VW3CN3 (Pmm2)

The starting structure is that of WN (P-6m2), with 1/4 of the W replaced by V and 1/4 of the N replaced by C in one ordered arrangement.

VASP relaxed the cell in r2SCAN, with PBE PAW potentials (C, N, V_sv, W_sv), a 520 eV cutoff, Gaussian smearing of 0.1 eV. A copy was also relaxed with PBE (Quantum ESPRESSO), the machine-learned potential PET-OMat-S and PBEsol (VASP).

Computing times, on virtual CPUs of a shared server
Method | k-points | One run
r2SCAN (VASP) | 13×13×4 | not given
r2SCAN (GPAW) | 13×13×4 | 6.7 min on 8 CPUs
PBE (Quantum ESPRESSO) | 13×13×4 | not given
PBEsol (VASP) | 13×13×4 | not given
revTPSS (VASP) | 13×13×4 | not given
PET-OMat-S | n/a | under 1 s on 1 CPU
One run is the wall time to compute the 8-atom cell from scratch, at fixed geometry with those k-points, plus any analysis of its bands, orbitals and charges, which differs between methods.

The density of states is a broadened average over interpolated bands, and can be 20% or more from the value at the Fermi level itself. The formation energy's elemental references include diamond-cubic C.

The crystal is orthorhombic (Pmm2). Its primitive cell in extended XYZ format, in Å:
8
Lattice="2.8649 0 0 0 2.8038 0 0 0 9.8633" pbc="T T T"
C 1.432 0 5.779
N 1.432 0 0.787
N 0 0 3.239
N 0 0 8.283
V 0 1.402 0.03
W 1.432 1.402 2.381
W 0 1.402 4.936
W 1.432 1.402 7.442

At 0 K, PET-OMat-S finds no imaginary vibration in a supercell of 32 atoms.

Method | Formation energy (eV/atom) | Volume per atom (Å³) | Bulk modulus (GPa) | Density of states at E_F (states/eV per atom)
r2SCAN | −0.549 | 9.90 | n/a | 0.41
PBE | −0.462 | 9.98 | n/a | 0.44
PET-OMat-S | −0.516 | 10.02 | 359 | n/a
PBEsol | −0.626 | 9.72 | n/a | 0.42

It has no band gap in r2SCAN, and the states at the Fermi level are mainly W d and V d.